Cs4HfTiCl12 (R-3m)

The starting structure is that of Cs2TiCl6 (Fm-3m), with half of the Ti replaced by Hf in one ordered arrangement.

How was it computed?
The geometry is from PBEsol (VASP, 450 eV cutoff) under symmetry constraints. Single-point runs followed with the hybrid HSEsol (VASP). Values from the machine-learned potential PET-OMat-S follow a separate relaxation.

Computing times, on virtual CPUs of a shared server
Method | k-points | One run
PBEsol (VASP) | 4×4×4 | not given
r2SCAN (Quantum ESPRESSO) | 4×4×4 | 12 min on 16 CPUs
HSEsol (VASP) | 2×2×2 | not given
PET-OMat-S | n/a | under 1 s on 1 CPU
One run is the wall time to compute the 18-atom cell from scratch, at fixed geometry with those k-points, plus any analysis of its bands, orbitals and charges, which differs between methods.

Where are the atoms?
The crystal is trigonal (R-3m). Its primitive cell in fractional coordinates:
a, b, c = 12.556, 12.556, 12.556 Å; α, β, γ = 33.58°, 33.58°, 33.58°
Cl 0.6141 0.6141 0.1576
Cl 0.1576 0.6141 0.6141
Cl 0.3565 0.8813 0.8813
Cl 0.8813 0.8813 0.3565
Cl 0.8813 0.3565 0.8813
Cl 0.6141 0.1576 0.6141
Cl 0.1187 0.1187 0.6435
Cl 0.6435 0.1187 0.1187
Cl 0.8424 0.3859 0.3859
Cl 0.3859 0.3859 0.8424
Cl 0.3859 0.8424 0.3859
Cl 0.1187 0.6435 0.1187
Ti 0.5 0.5 0.5
Cs 0.1258 0.1258 0.1258
Cs 0.3758 0.3758 0.3758
Cs 0.6242 0.6242 0.6242
Cs 0.8742 0.8742 0.8742
Hf 0 0 0

What does the calculation predict?
Band gap (eV): PBEsol gives 2.36, HSEsol gives 3.68
Formation energy (eV/atom): PBEsol gives −2.006, PET-OMat-S gives −2.139
Volume per atom (Å³): PBEsol gives 29.97, PET-OMat-S gives 33.73
Bulk modulus (GPa): PET-OMat-S gives 8

In PBEsol the gap is nearly direct; the valence edge is mainly Cl p; the conduction edge is mainly Ti d.

What is known of its stability?
At 0 K, local-orbital PBEsol in the program SIESTA finds no imaginary vibration at the zone centre.